Computed properties of Ga3Al2NP4 (Cm)

The starting structure is that of GaP (F-43m), with 1/5 of the P replaced by N and 2/5 of the Ga replaced by Al in one ordered arrangement.

Method
We optimised the atoms and lattice with plane-wave HSE06 in our DFT code, keeping the symmetry. For comparison we relaxed it with r2SCAN (our DFT code) and the machine-learned potential SevenNet-0.

Computing times, on virtual CPUs of a shared AMD EPYC server
Method | k-points | One run
HSE06 (our DFT code) | 8×8×8 | 60 s on 12 CPUs
HSE06 (VASP) | 4×4×4 | not given
r2SCAN (our DFT code) | 8×8×8 | 3.1 min on 1 CPU
rMS-RPBEl (VASP) | 8×8×8 | not given
r2SCAN+D3(BJ) (our DFT code) | 8×8×8 | 3.6 min on 6 CPUs
HISS (our DFT code) | 4×4×4 | 71 s on 2 CPUs
SevenNet-0 | n/a | under 1 s on 1 CPU
One run is the wall time to compute the 10-atom cell from scratch, at fixed geometry with those k-points, plus any analysis of its bands, orbitals and charges, which differs between methods. Semilocal runs correct the energies, forces and stresses of HSE06 (VASP) and HISS (our DFT code) for a coarse k-mesh, and a single run's time leaves them out.

The formation energy's elemental references include orthorhombic P.

Structure
Monoclinic, Cm (No. 8), with a = 12.325 Å, b = 3.737 Å, c = 9.137 Å, β = 120.0°
N 2a (0.5982, 0, 0.648)
Al 2a (0.9919, 0, 0.003), 2a (0.4311, 0, 0.606)
P 2a (0.3915, 0, 0.837), 2a (0.1903, 0, 0.030), 2a (0.0061, 0, 0.269), 2a (0.8094, 0, 0.460)
Ga 2a (0.7947, 0, 0.194), 2a (0.6076, 0, 0.438), 2a (0.1790, 0, 0.765)

Properties
Band gap (eV): HSE06 gives 1.68, r2SCAN gives 1.25
Formation energy (eV/atom): HSE06 gives −0.534, r2SCAN gives −0.564, SevenNet-0 gives −0.434
Volume per atom (Å³): HSE06 gives 18.22, r2SCAN gives 18.20, SevenNet-0 gives 18.92
Bulk modulus (GPa): SevenNet-0 gives 77

In HSE06 the gap is direct; the valence edge is mainly P p. LDA in the program GPAW disagrees on the band gap, giving 0.78 eV. The hybrid HISS in our DFT code disagrees on the band gap, giving 2.13 eV.

Stability
At 0 K, PBEsol in our DFT code finds no imaginary vibration at the zone centre.